Computed properties of TaVPt6 (Cmmm)

This crystal was built from VPt3 (I4/mmm) by replacing 50% of the V by Ta in an ordered pattern.

We optimised the atoms and lattice with plane-wave r2SCAN in our DFT code, keeping the symmetry. We then ran PBEsol+SOC (VASP) on the result. For comparison we relaxed it with the hybrid HSE06 (our DFT code) and PBEsol (our DFT code).

Computing times, on virtual CPUs of a shared AMD EPYC server
Method | k-points | One run
r2SCAN (our DFT code) | 8×8×7 | 2.2 min on 1 CPU
PBEsol (our DFT code) | 8×8×7 | 96 s on 1 CPU
PBEsol+SOC (VASP) | 8×8×7 | not given
rSCAN (VASP) | 8×8×7 | not given
TM (VASP) | 8×8×7 | not given
HSE06 (our DFT code) | 7×7×6 | 77 s on 12 CPUs
PBEsol+DMFT (w2dynamics) | 8×8×6 | not given
One run is the wall time to compute the 8-atom cell from scratch, at fixed geometry with those k-points, plus any analysis of its bands, orbitals and charges, which differs between methods. DMFT's k-points and times are for primitive cells, which can have fewer atoms, and one run covers its bands and all the iterations of its loop.

r2SCAN tends to overstate a metal's moments. HSE06 tends to make a metal's bands too wide and its moments too large, so a GGA is often nearer to measurement. The density of states is a broadened average over interpolated bands, and can be 20% or more from the value at the Fermi level itself. The spins were started parallel, and another order may lie lower.

The crystal is orthorhombic (Cmmm). Its primitive cell in extended XYZ format, in Å:
8
Lattice="-1.9523 1.9523 -3.9872 1.9523 -1.9523 -3.9872 -3.9057 -3.9057 0" pbc="T T T"
Ta 0 0 0
V -1.953 -1.953 -3.987
Pt 0 0 -3.987
Pt -1.953 -1.953 0
Pt -1.945 -3.897 -1.994
Pt -1.961 -0.009 -1.994
Pt -3.897 -1.945 -1.994
Pt -0.009 -1.961 -1.994

Property | r2SCAN | HSE06 | PBEsol | PBEsol+SOC
Formation energy (eV/atom) | −0.636 | −0.747 | −0.597 | n/a
Spin moment per atom (μB) | 0.16 | 0.20 | 0.08 | 0.08
Volume per atom (Å³) | 15.20 | 15.14 | 14.92 | n/a
Bulk modulus (GPa) | n/a | 268 | 285 | n/a
Density of states within 0.4 eV of E_F (states/eV per atom) | 0.63 | 0.44 | 0.69 | 0.73
Shear modulus (GPa) | n/a | 119 | 126 | n/a
Debye temperature from elasticity (K) | n/a | 335 | 344 | n/a

It has no band gap in r2SCAN, and the states at the Fermi level are mainly Pt d and V d. It has none in HSE06 either. Dynamical mean-field theory (PBEsol+DMFT in w2dynamics; U = 4.9 eV and J = 0.64 eV on V d) describes the paramagnet at 600 K. Such results depend on U and J. The paramagnet is a Fermi liquid. It has a mass enhancement of 1.3 and no large unscreened d moment.

At 0 K, r2SCAN finds no imaginary vibration at the zone centre.